La2Ir2Pt4Zn (C2/m)

La2Ir2Pt4Zn was modelled from La2Pt6Zn (P-3m1) by replacing 33.3% of the Pt by Ir in an ordered pattern.

Structure relaxed by r2SCAN in the program VASP. Also run on that structure: the hybrid HSE06 (VASP). Relaxed separately: PBEsol (GPAW) and the machine-learned potential PET-OMAD-S.

Computing times, on virtual CPUs of a shared Intel Xeon server
Method | k-points | One run
r2SCAN (VASP) | 6×6×5 | not given
PBEsol (GPAW) | 6×6×5 | 14 min on 8 CPUs
MGGAC (VASP) | 6×6×5 | not given
r2SCAN+rVV10 (VASP) | 6×6×5 | not given
HSE06 (VASP) | 6×6×6 | not given
PET-OMAD-S | n/a | under 1 s on 1 CPU
One run is the wall time to compute the 9-atom cell from scratch, at fixed geometry with those k-points, plus any analysis of its bands, orbitals and charges, which differs between methods. HSE06 (VASP) takes its exact exchange from every second k-point along each axis.

HSE06 tends to make a metal's bands too wide and its moments too large, so a GGA is often nearer to measurement. The density of states is a broadened average over interpolated bands, and can be 20% or more from the value at the Fermi level itself.

The crystal is monoclinic, C2/m (No. 12), with a = 9.750 Å, b = 5.621 Å, c = 6.171 Å, β = 92.5°. Its sites are Zn 2a (0, 0, 0); La 4i (0.336, 0, 0.161); Pt 8j (0.093, 0.258, 0.328); Ir 4i (0.168, 0, 0.693).

At 0 K, PET-OMAD-S finds no imaginary vibration in a supercell of 72 atoms. Its r2SCAN energy of mixing from La2Pt6Zn and La2Ir6Zn in the P-3m1 structure is +62 meV/atom.

Method | Formation energy (eV/atom) | Volume per atom (Å³) | Bulk modulus (GPa) | Density of states within 0.4 eV of E_F (states/eV per atom)
r2SCAN | −0.718 | 18.77 | n/a | 0.73
HSE06 | n/a | n/a | n/a | 0.50
PBEsol | −0.582 | 18.29 | n/a | 0.78
PET-OMAD-S | −0.587 | 18.40 | 153 | n/a

It has no band gap in r2SCAN, and the states at the Fermi level are mainly Pt d and Ir d. It has none in HSE06 either. r2SCAN in the program GPAW has no result, as it didn't converge within the allowed steps.